Relaxed structures: TaVW4Mo2

In TaVW4Mo2, one Ta atom in 4 was replaced by Zr or Nb. All runs used one cell of 32 atoms, in which the atoms and the lattice relaxed.

TaVW4Mo2 (P-4m2), relaxed in BEEF-vdW (VASP):
{"group": "P-4m2", "cell": {"a": 4.489, "c": 6.351}, "sites": [["Mo", "2g", 0, 0.5, 0.7454], ["Ta", "1a", 0, 0, 0], ["V", "1c", 0.5, 0.5, 0.5], ["W", "1b", 0.5, 0.5, 0], ["W", "1d", 0, 0, 0.5], ["W", "2g", 0, 0.5, 0.2552]]}

TaVW4Mo2 (P-4m2), relaxed in r2SCAN+SOC (our DFT code):
{"group": "P-4m2", "cell": {"a": 4.462, "c": 6.314}, "sites": [["Mo", "2g", 0, 0.5, 0.7454], ["Ta", "1a", 0, 0, 0], ["V", "1c", 0.5, 0.5, 0.5], ["W", "1b", 0.5, 0.5, 0], ["W", "1d", 0, 0, 0.5], ["W", "2g", 0, 0.5, 0.2551]]}

TaVW4Mo2 (P-4m2), relaxed in HSE06 (our DFT code):
{"group": "P-4m2", "cell": {"a": 4.45, "c": 6.296}, "sites": [["Mo", "2g", 0, 0.5, 0.7451], ["Ta", "1a", 0, 0, 0], ["V", "1c", 0.5, 0.5, 0.5], ["W", "1b", 0.5, 0.5, 0], ["W", "1d", 0, 0, 0.5], ["W", "2g", 0, 0.5, 0.2556]]}

Zr substituting for Ta in TaVW4Mo2 (P-4m2), 1 in 4, relaxed in r2SCAN (our DFT code):
{"group": "I-4m2", "cell": {"a": 8.939, "c": 12.651}, "sites": [["Mo", "8i", 0, 0.2495, 0.3731], ["Mo", "8i", 0, 0.2518, 0.8717], ["Ta", "2b", 0, 0, 0.5], ["Ta", "4f", 0, 0.5, 0.5], ["V", "8h", 0.25, 0.25, 0.25], ["W", "2c", 0, 0.5, 0.25], ["W", "2d", 0, 0.5, 0.75], ["W", "4e", 0, 0, 0.2507], ["W", "8g", 0.2492, 0.2492, 0.5], ["W", "8i", 0, 0.2496, 0.6272], ["W", "8i", 0, 0.2522, 0.1288], ["Zr", "2a", 0, 0, 0]]}

Zr substituting for Ta in TaVW4Mo2 (P-4m2), 1 in 4, relaxed in PBEsol (our DFT code):
{"group": "I-4m2", "cell": {"a": 8.887, "c": 12.583}, "sites": [["Mo", "8i", 0, 0.2496, 0.3731], ["Mo", "8i", 0, 0.2516, 0.8718], ["Ta", "2b", 0, 0, 0.5], ["Ta", "4f", 0, 0.5, 0.5], ["V", "8h", 0.25, 0.25, 0.25], ["W", "2c", 0, 0.5, 0.25], ["W", "2d", 0, 0.5, 0.75], ["W", "4e", 0, 0, 0.2507], ["W", "8g", 0.2493, 0.2493, 0.5], ["W", "8i", 0, 0.2497, 0.6273], ["W", "8i", 0, 0.2519, 0.1286], ["Zr", "2a", 0, 0, 0]]}

Zr substituting for Ta in TaVW4Mo2 (P-4m2), 1 in 4, relaxed in BEEF-vdW (VASP):
{"group": "I-4m2", "cell": {"a": 8.991, "c": 12.728}, "sites": [["Mo", "8i", 0, 0.2495, 0.373], ["Mo", "8i", 0, 0.2517, 0.8717], ["Ta", "2b", 0, 0, 0.5], ["Ta", "4f", 0, 0.5, 0.5], ["V", "8h", 0.25, 0.25, 0.25], ["W", "2c", 0, 0.5, 0.25], ["W", "2d", 0, 0.5, 0.75], ["W", "4e", 0, 0, 0.2507], ["W", "8g", 0.2493, 0.2493, 0.5], ["W", "8i", 0, 0.2497, 0.6273], ["W", "8i", 0, 0.252, 0.1288], ["Zr", "2a", 0, 0, 0]]}

Zr substituting for Ta in TaVW4Mo2 (P-4m2), 1 in 4, relaxed in r2SCAN+SOC (our DFT code):
{"group": "I-4m2", "cell": {"a": 8.939, "c": 12.655}, "sites": [["Mo", "8i", 0, 0.2495, 0.3731], ["Mo", "8i", 0, 0.2518, 0.8717], ["Ta", "2b", 0, 0, 0.5], ["Ta", "4f", 0, 0.5, 0.5], ["V", "8h", 0.25, 0.25, 0.25], ["W", "2c", 0, 0.5, 0.25], ["W", "2d", 0, 0.5, 0.75], ["W", "4e", 0, 0, 0.2507], ["W", "8g", 0.2492, 0.2492, 0.5], ["W", "8i", 0, 0.2496, 0.6273], ["W", "8i", 0, 0.2522, 0.1288], ["Zr", "2a", 0, 0, 0]]}

Zr substituting for Ta in TaVW4Mo2 (P-4m2), 1 in 4, relaxed in HSE06 (our DFT code):
{"group": "I-4m2", "cell": {"a": 8.913, "c": 12.614}, "sites": [["Mo", "8i", 0, 0.2495, 0.3729], ["Mo", "8i", 0, 0.2518, 0.8715], ["Ta", "2b", 0, 0, 0.5], ["Ta", "4f", 0, 0.5, 0.5], ["V", "8h", 0.25, 0.25, 0.25], ["W", "2c", 0, 0.5, 0.25], ["W", "2d", 0, 0.5, 0.75], ["W", "4e", 0, 0, 0.2506], ["W", "8g", 0.2493, 0.2493, 0.5], ["W", "8i", 0, 0.2496, 0.6275], ["W", "8i", 0, 0.2521, 0.129], ["Zr", "2a", 0, 0, 0]]}

Nb substituting for Ta in TaVW4Mo2 (P-4m2), 1 in 4, relaxed in r2SCAN (our DFT code):
{"group": "I-4m2", "cell": {"a": 8.925, "c": 12.626}, "sites": [["Mo", "8i", 0, 0.2497, 0.8729], ["Mo", "8i", 0, 0.2501, 0.3727], ["Nb", "2a", 0, 0, 0], ["Ta", "2b", 0, 0, 0.5], ["Ta", "4f", 0, 0.5, 0.5], ["V", "8h", 0.25, 0.25, 0.75], ["W", "2c", 0, 0.5, 0.25], ["W", "2d", 0, 0.5, 0.75], ["W", "4e", 0, 0, 0.2503], ["W", "8g", 0.2496, 0.2496, 0.5], ["W", "8i", 0, 0.2497, 0.1274], ["W", "8i", 0, 0.2501, 0.6276]]}

Nb substituting for Ta in TaVW4Mo2 (P-4m2), 1 in 4, relaxed in PBEsol (our DFT code):
{"group": "I-4m2", "cell": {"a": 8.875, "c": 12.557}, "sites": [["Mo", "8i", 0, 0.2497, 0.8729], ["Mo", "8i", 0, 0.2501, 0.3727], ["Nb", "2a", 0, 0, 0], ["Ta", "2b", 0, 0, 0.5], ["Ta", "4f", 0, 0.5, 0], ["V", "8h", 0.25, 0.25, 0.75], ["W", "2c", 0, 0.5, 0.25], ["W", "2d", 0, 0.5, 0.75], ["W", "4e", 0, 0, 0.2502], ["W", "8g", 0.2497, 0.2497, 0.5], ["W", "8i", 0, 0.2497, 0.1274], ["W", "8i", 0, 0.2501, 0.6276]]}

Nb substituting for Ta in TaVW4Mo2 (P-4m2), 1 in 4, relaxed in BEEF-vdW (VASP):
{"group": "I-4m2", "cell": {"a": 8.977, "c": 12.701}, "sites": [["Mo", "8i", 0, 0.2496, 0.8729], ["Mo", "8i", 0, 0.2501, 0.3726], ["Nb", "2a", 0, 0, 0], ["Ta", "2b", 0, 0, 0.5], ["Ta", "4f", 0, 0.5, 0], ["V", "8h", 0.25, 0.25, 0.75], ["W", "2c", 0, 0.5, 0.25], ["W", "2d", 0, 0.5, 0.75], ["W", "4e", 0, 0, 0.2503], ["W", "8g", 0.2497, 0.2497, 0.5], ["W", "8i", 0, 0.2496, 0.1274], ["W", "8i", 0, 0.2501, 0.6277]]}

Nb substituting for Ta in TaVW4Mo2 (P-4m2), 1 in 4, relaxed in r2SCAN+SOC (our DFT code):
{"group": "I-4m2", "cell": {"a": 8.925, "c": 12.628}, "sites": [["Mo", "8i", 0, 0.2497, 0.8729], ["Mo", "8i", 0, 0.2501, 0.3727], ["Nb", "2a", 0, 0, 0], ["Ta", "2b", 0, 0, 0.5], ["Ta", "4f", 0, 0.5, 0], ["V", "8h", 0.25, 0.25, 0.25], ["W", "2c", 0, 0.5, 0.25], ["W", "2d", 0, 0.5, 0.75], ["W", "4e", 0, 0, 0.2504], ["W", "8g", 0.2495, 0.2495, 0.5], ["W", "8i", 0, 0.2497, 0.1274], ["W", "8i", 0, 0.2501, 0.6276]]}

Nb substituting for Ta in TaVW4Mo2 (P-4m2), 1 in 4, relaxed in HSE06 (our DFT code):
{"group": "I-4m2", "cell": {"a": 8.899, "c": 12.59}, "sites": [["Mo", "8i", 0, 0.2495, 0.8728], ["Mo", "8i", 0, 0.2501, 0.3725], ["Nb", "2a", 0, 0, 0], ["Ta", "2b", 0, 0, 0.5], ["Ta", "4f", 0, 0.5, 0.5], ["V", "8h", 0.25, 0.25, 0.75], ["W", "2c", 0, 0.5, 0.25], ["W", "2d", 0, 0.5, 0.75], ["W", "4e", 0, 0, 0.2503], ["W", "8g", 0.2496, 0.2496, 0.5], ["W", "8i", 0, 0.2495, 0.1276], ["W", "8i", 0, 0.2501, 0.6279]]}
